Computed properties of Ga4Al2N3As3 (R3)

This crystal was modelled from Ga4Al2N3P3 (R3; itself made from GaN by substitution) by replacing P by As.

We optimised the atoms and lattice with plane-wave r2SCAN in VASP, keeping the symmetry. For comparison we relaxed it with PBEsol (VASP) and the machine-learned potential SevenNet-l3i5.

Computing times, on virtual CPUs of a shared Intel Xeon server
Method | k-points | One run
r2SCAN (VASP) | 7×7×7 | 3.2 min on 8 CPUs
PBEsol (VASP) | 7×7×7 | 2.2 min on 4 CPUs
MS1 (VASP) | 7×7×7 | 5.5 min on 4 CPUs
HSE06 (VASP) | 6×6×6 | 47 min on 16 CPUs
SevenNet-l3i5 | n/a | under 1 s on 1 CPU
One run is the wall time to compute the 12-atom cell from scratch, at fixed geometry with those k-points, plus any analysis of its bands, orbitals and charges, which differs between methods. HSE06 (VASP) takes its exact exchange from every second k-point along each axis.

The density of states is a broadened average over interpolated bands, and can be 20% or more from the value at the Fermi level itself.

Property | r2SCAN | PBEsol | SevenNet-l3i5
Formation energy (eV/atom) | −0.380 | −0.295 | −0.279
Volume per atom (Å³) | 16.34 | 16.28 | 16.80
Bulk modulus (GPa) | n/a | n/a | 55
Density of states within 0.4 eV of E_F (states/eV per atom) | 0.12 | 0.18 | n/a

It has no band gap in r2SCAN. It has none in HSE06 either.

At 0 K, SevenNet-l3i5 finds no imaginary vibration at the zone centre.

data_Ga4Al2N3As3
_symmetry_space_group_name_H-M 'R3'
_symmetry_Int_Tables_number 146
_cell_length_a 6.151
_cell_length_b 6.151
_cell_length_c 17.953
_cell_angle_alpha 90
_cell_angle_beta 90
_cell_angle_gamma 120
loop_
_atom_site_label
_atom_site_fract_x
_atom_site_fract_y
_atom_site_fract_z
N1 0.0173 0.3348 0.2927
Al1 0 0 0.316
Al2 0 0 0.6513
As1 0 0 0.1238
As2 0 0 0.79
As3 0 0 0.4531
Ga1 0.0035 0.338 0.1833
Ga2 0 0 0.9879